Relaxed structures: W2Pt2AgAu

In W2Pt2AgAu, every Pt atom was replaced by Ni or Pd. Each began in the structure of W2Pt2AgAu, and the atoms and the lattice relaxed within its symmetry.

W2Ni2AgAu (Imma), relaxed in PBEsol (VASP):
{"group": "Imma", "cell": {"a": 3.823, "b": 3.827, "c": 23.379}, "sites": [["Ag", "4e", 0, 0.25, 0.2962], ["Au", "4e", 0, 0.25, 0.7985], ["Ni", "4e", 0, 0.25, 0.121], ["Ni", "4e", 0, 0.25, 0.6211], ["W", "4e", 0, 0.25, 0.4524], ["W", "4e", 0, 0.25, 0.9524]]}

W2Pd2AgAu (Imma), relaxed in PBEsol (VASP):
{"group": "Imma", "cell": {"a": 3.903, "b": 3.905, "c": 24.512}, "sites": [["Ag", "4e", 0, 0.25, 0.7936], ["Au", "4e", 0, 0.25, 0.2942], ["Pd", "4e", 0, 0.25, 0.1205], ["Pd", "4e", 0, 0.25, 0.6203], ["W", "4e", 0, 0.25, 0.4561], ["W", "4e", 0, 0.25, 0.9562]]}

W2Ni2AgAu (Imma), held on the lattice of W2Pt2AgAu, relaxed in r2SCAN (VASP):
{"group": "Imma", "cell": {"a": 3.951, "b": 3.958, "c": 24.751}, "sites": [["Ag", "4e", 0, 0.25, 0.2036], ["Au", "4e", 0, 0.25, 0.6897], ["Ni", "4e", 0, 0.25, 0.3856], ["Ni", "4e", 0, 0.25, 0.8858], ["W", "4e", 0, 0.25, 0.0451], ["W", "4e", 0, 0.25, 0.5452]]}

W2Ni2AgAu (Imma), held on the lattice of W2Pt2AgAu, relaxed in PBEsol (VASP):
{"group": "Imma", "cell": {"a": 3.93, "b": 3.935, "c": 24.448}, "sites": [["Ag", "4e", 0, 0.25, 0.7964], ["Au", "4e", 0, 0.25, 0.3055], ["Ni", "4e", 0, 0.25, 0.1162], ["Ni", "4e", 0, 0.25, 0.6162], ["W", "4e", 0, 0.25, 0.4542], ["W", "4e", 0, 0.25, 0.9542]]}
